Relaxed structures: CrSb2

Films of CrSb2 with (001) faces were cut to different thicknesses. Each has the bulk's composition, and bare surfaces. The in-plane lattice was held at the bulk's, and all atoms relaxed.

CrSb2 (Pnnm), spin-polarized, not the ground state, relaxed in PBEsol (VASP):
{"group": "Pnnm", "cell": {"a": 6.031, "b": 6.762, "c": 3.143}, "sites": [["Cr", "2a", 0, 0, 0], ["Sb", "4g", 0.1831, 0.3581, 0]]}

The (001) surface of CrSb2 (Pnnm), 4.7 Å film, spin-polarized, not the ground state, relaxed in PBEsol (VASP):
9
Lattice="6.031 0 0 0 6.7637 0 0 0 16.1376" pbc="T T F"
Cr 0 0 6.597
Sb 1.082 2.418 6.588
Sb 4.949 4.346 6.588
Sb 4.027 0.976 8.069
Cr 3.015 3.382 8.069
Sb 2.004 5.788 8.069
Cr 0 0 9.54
Sb 1.082 2.418 9.55
Sb 4.949 4.346 9.55

The (001) surface of CrSb2 (Pnnm), 6.3 Å film, spin-polarized, not the ground state, relaxed in PBEsol (VASP):
12
Lattice="6.031 0 0 0 6.7637 0 0 0 17.7064" pbc="T T F"
Sb 1.059 2.384 6.316
Sb 4.972 4.38 6.316
Cr 0 0 7.04
Cr 3.015 3.382 7.764
Sb 3.995 1.034 8.367
Sb 2.036 5.73 8.367
Sb 0.979 2.348 9.34
Sb 5.052 4.415 9.34
Cr 0 0 9.943
Cr 3.015 3.382 10.666
Sb 4.074 0.998 11.39
Sb 1.957 5.765 11.39

The (001) surface of CrSb2 (Pnnm), 7.8 Å film, spin-polarized, not the ground state, relaxed in PBEsol (VASP):
15
Lattice="6.031 0 0 0 6.7637 0 0 0 19.2752" pbc="T T F"
Cr 0 0 6.537
Sb 1.079 2.442 6.484
Sb 4.952 4.322 6.484
Sb 4.048 0.959 7.973
Cr 3.015 3.382 8.029
Sb 1.983 5.804 7.973
Cr 0 0 9.638
Sb 1.066 2.419 9.638
Sb 4.965 4.345 9.638
Cr 3.015 3.382 11.246
Sb 4.048 0.959 11.302
Sb 1.983 5.804 11.302
Cr 0 0 12.739
Sb 1.079 2.442 12.791
Sb 4.952 4.322 12.791
